Crystal record: VSn2MoO8 (Imm2)

VSn2MoO8 was modelled from VO2 (P42/mnm) by replacing 25% of the V by Mo in an ordered pattern, then replacing 66.7% of the V by Sn in an ordered pattern.

The geometry is from PBEsol (VASP, 520 eV cutoff) under symmetry constraints. Single-point runs followed with LAK (VASP). Values from the machine-learned potential PET-OMat-S follow a separate relaxation.

Computing times, on virtual CPUs of a shared server
Method | k-points | One run
PBEsol (VASP) | 8×8×8 | 3.8 min on 12 CPUs
LAK (VASP) | 8×8×8 | 5.8 min on 16 CPUs
PET-OMat-S | n/a | under 1 s on 1 CPU
One run is the wall time to compute the 12-atom cell from scratch, at fixed geometry with those k-points, plus any analysis of its bands, orbitals and charges, which differs between methods.

PBEsol often misses the gap of magnetic compounds like this one. Bulk VSn2MoO8 was computed with parallel spins. At its relaxed geometry under PBEsol, one antiparallel start ends about 55 meV per magnetic atom higher, and no other order was tried.

data_VSn2MoO8
_symmetry_space_group_name_H-M 'Imm2'
_symmetry_Int_Tables_number 44
_cell_length_a 6.556
_cell_length_b 6.601
_cell_length_c 6.312
_cell_angle_alpha 90
_cell_angle_beta 90
_cell_angle_gamma 90
loop_
_atom_site_label
_atom_site_fract_x
_atom_site_fract_y
_atom_site_fract_z
O1 0.3012 0 0.0126
O2 0.3091 0 0.4895
O3 0 0.1919 0.2414
O4 0 0.2001 0.7603
Mo1 0 0 0.995
Sn1 0 0 0.4996
Sn2 0 0.5 0.2481
V1 0.5 0 0.2497

At 0 K, PET-OMat-S finds no imaginary vibration at the zone centre. Its PBEsol energy of mixing from V3MoO8 and Sn3MoO8 in the Immm structure is +23 meV/atom.

Property | Method and value
Formation energy (eV/atom) | PBEsol gives −1.934
Spin moment per atom (μB) | PBEsol gives 0.25, LAK gives 0.25
Volume per atom (Å³) | PBEsol gives 11.38, PET-OMat-S gives 11.86
Bulk modulus (GPa) | PET-OMat-S gives 195

It has no band gap in PBEsol, and the states at the Fermi level are mainly V d and Mo d.